Relaxed structures: W2TiVO8

Films of W2TiVO8 were cut with (010) or (100) faces. Each has the bulk's composition, and bare surfaces. Indices refer to the conventional cell of the ordered crystal (Imm2). On the tetragonal axes of the simpler crystal in which Ti and V aren't told apart, (010) is of the type {100} and (100) is of the type {100}. The in-plane lattice was held at the bulk's, and all atoms relaxed.

The (010) surface of W2TiVO8 (Imm2), 10.1 Å film, spin-polarized, relaxed in PBEsol (doubtful):
36
Lattice="5.6105 0 0 0 6.7161 0 0 0 22.617" pbc="T T F"
O 2.818 3.358 6.608
O 5.583 3.358 6.638
O 1.421 1.339 7.746
W 1.403 3.358 7.721
O 1.421 5.377 7.746
O 4.228 1.375 7.789
O 4.228 5.341 7.789
W 2.867 0 7.997
V 4.184 3.358 7.964
Ti 5.564 0 8.18
O 0.027 3.358 9.317
O 2.743 3.358 9.255
O 2.78 0 9.816
O 5.603 0 9.992
V 1.553 0 11.309
W 4.083 0 11.309
O 1.393 1.934 11.309
O 4.22 1.965 11.309
W 0.052 3.358 11.309
Ti 2.751 3.358 11.309
O 1.393 4.782 11.309
O 4.22 4.751 11.309
O 5.603 0 12.625
O 2.78 0 12.801
O 0.027 3.358 13.3
O 2.743 3.358 13.362
Ti 5.564 0 14.437
W 2.867 0 14.62
V 4.184 3.358 14.653
O 4.228 1.375 14.828
O 4.228 5.341 14.828
O 1.421 1.339 14.871
W 1.403 3.358 14.896
O 1.421 5.377 14.871
O 2.818 3.358 16.009
O 5.583 3.358 15.98

The (100) surface of W2TiVO8 (Imm2), 10.1 Å film, spin-polarized, relaxed in PBEsol:
36
Lattice="6.722 0 0 0 5.6105 0 0 0 22.559" pbc="T T F"
O 0 1.426 6.632
O 0 4.174 6.632
O 2.046 0.025 7.738
O 4.676 0.025 7.738
W 0 5.585 7.744
O 1.95 2.826 7.798
O 4.772 2.826 7.798
Ti 0 2.752 7.921
V 3.361 4.063 8.001
W 3.361 1.507 8.073
O 0 1.322 9.244
O 0 4.297 9.286
O 3.361 4.163 9.786
O 3.361 1.421 9.883
O 1.472 0.066 11.279
O 5.25 0.066 11.279
V 0 1.257 11.279
O 1.359 2.842 11.279
O 5.363 2.842 11.279
W 3.361 2.889 11.279
W 0 4.358 11.279
Ti 3.361 5.426 11.279
O 3.361 1.421 12.676
O 3.361 4.163 12.773
O 0 1.322 13.315
O 0 4.297 13.273
W 3.361 1.507 14.486
Ti 0 2.752 14.638
V 3.361 4.063 14.558
O 2.046 0.025 14.821
O 4.676 0.025 14.821
O 1.95 2.826 14.761
O 4.772 2.826 14.761
W 0 5.585 14.815
O 0 1.426 15.927
O 0 4.174 15.927
